Orthorhombic Mo2Ru2CoIrSi6 from first principles

Mo2Ru2CoIrSi6 was modelled from MoRuCoSi3 (Pmm2; itself made from CoSi2 by substitution) by replacing 50% of the Co by Ir in an ordered pattern.

We optimised the atoms and lattice with plane-wave r2SCAN in our DFT code, keeping the symmetry. For comparison we relaxed it with the hybrid HSE06 (our DFT code), PBEsol (our DFT code) and the machine-learned potential PET-OMat-S.

Computing times, on virtual CPUs of a shared AMD EPYC server
Method | k-points | One run
r2SCAN (our DFT code) | 6×6×6 | 2 min on 1 CPU
PBEsol (our DFT code) | 6×6×6 | 64 s on 1 CPU
rSCAN (VASP) | 6×6×6 | not given
HSE06 (our DFT code) | 6×6×6 | 1.7 min on 6 CPUs
HISS (our DFT code) | 6×6×6 | 1.9 min on 6 CPUs
PET-OMat-S | n/a | under 1 s on 1 CPU
One run is the wall time to compute the 12-atom cell from scratch, at fixed geometry with those k-points, plus any analysis of its bands, orbitals and charges, which differs between methods.

The properties listed below are for a state with no moment on Co. HSE06 tends to make a metal's bands too wide and its moments too large, so a GGA is often nearer to measurement. The density of states is a broadened average over interpolated bands, and can be 20% or more from the value at the Fermi level itself.

The crystal is orthorhombic (Fmm2). Its primitive cell in extended XYZ format, in Å:
12
Lattice="-3.9728 4.0178 0 -3.9728 -4.0178 0 3.9728 0 5.6882" pbc="T T T"
Si 1.853 0 4.305
Si -1.853 0 4.305
Si -3.973 -1.974 1.349
Si -3.973 1.974 1.349
Si 0 1.895 4.327
Si 0 -1.895 4.327
Ir -3.973 0 5.606
Co -3.973 0 0.074
Mo -5.914 0 1.418
Mo -2.031 0 1.418
Ru -1.986 -2.009 2.825
Ru -1.986 2.009 2.825

Property | r2SCAN | HSE06 | PBEsol | PET-OMat-S
Formation energy (eV/atom) | −0.321 | −0.335 | −0.354 | −0.305
Volume per atom (Å³) | 15.13 | 14.94 | 14.99 | 15.34
Bulk modulus (GPa) | n/a | n/a | 206 | 194
Density of states within 0.4 eV of E_F (states/eV per atom) | 0.42 | 0.33 | 0.45 | n/a
Shear modulus (GPa) | n/a | n/a | 41 | 63
Debye temperature from elasticity (K) | n/a | n/a | 318 | 395

It has no band gap in r2SCAN. It has none in HSE06 or HISS either.

At 0 K, r2SCAN finds no imaginary vibration at the zone centre.